Relaxed structures: GaAlN2

In GaAlN2, one Ga atom in 9 was replaced by Si, Zn or Ge. All runs used one cell of 36 atoms, in which the atoms and the lattice relaxed.

Si substituting for Ga in GaAlN2 (P3m1), 1 in 9, relaxed in LDA (VASP):
{"group": "R3m", "cell": {"a": 9.373, "c": 15.19}, "sites": [["Al", "9b", 0.2202, 0.1101, 0.1103], ["Al", "9b", 0.222, 0.444, 0.4456], ["Al", "9b", 0.2221, 0.1111, 0.4438], ["Ga", "3a", 0, 0, 0.2773], ["Ga", "3a", 0, 0, 0.6092], ["Ga", "18c", 0.0005, 0.3337, 0.9433], ["N", "3a", 0, 0, 0.1493], ["N", "3a", 0, 0, 0.4814], ["N", "3a", 0, 0, 0.8266], ["N", "9b", 0.2044, 0.1022, 0.9834], ["N", "9b", 0.2205, 0.1103, 0.6549], ["N", "9b", 0.222, 0.444, 0.9867], ["N", "18c", 0.0012, 0.3339, 0.8146], ["Si", "3a", 0, 0, 0.9441]]}

Zn substituting for Ga in GaAlN2 (P3m1), 1 in 9, relaxed in LDA (VASP):
{"group": "R3m", "cell": {"a": 9.36, "c": 15.251}, "sites": [["Al", "9b", 0.221, 0.1105, 0.1107], ["Al", "9b", 0.2221, 0.4442, 0.111], ["Al", "9b", 0.2222, 0.4444, 0.4447], ["Ga", "3a", 0, 0, 0.61], ["Ga", "3a", 0, 0, 0.9439], ["Ga", "18c", 0.0002, 0.3324, 0.2763], ["N", "3a", 0, 0, 0.1445], ["N", "3a", 0, 0, 0.4829], ["N", "3a", 0, 0, 0.8159], ["N", "9b", 0.2195, 0.439, 0.9883], ["N", "9b", 0.2217, 0.4434, 0.6529], ["N", "9b", 0.2222, 0.4444, 0.3205], ["N", "18c", 0.0001, 0.3332, 0.8159], ["Zn", "3a", 0, 0, 0.2746]]}

Ge substituting for Ga in GaAlN2 (P3m1), 1 in 9, relaxed in LDA (VASP):
{"group": "R3m", "cell": {"a": 9.404, "c": 15.246}, "sites": [["Al", "9b", 0.2215, 0.4431, 0.4438], ["Al", "9b", 0.2219, 0.1109, 0.444], ["Al", "9b", 0.222, 0.444, 0.7785], ["Ga", "3a", 0, 0, 0.2771], ["Ga", "3a", 0, 0, 0.6097], ["Ga", "18c", 0.0005, 0.3348, 0.9433], ["Ge", "3a", 0, 0, 0.9443], ["N", "3a", 0, 0, 0.1486], ["N", "3a", 0, 0, 0.4818], ["N", "3a", 0, 0, 0.8181], ["N", "9b", 0.2188, 0.1094, 0.9863], ["N", "9b", 0.2215, 0.1108, 0.6537], ["N", "9b", 0.2222, 0.4443, 0.9866], ["N", "18c", 0, 0.3333, 0.4819]]}
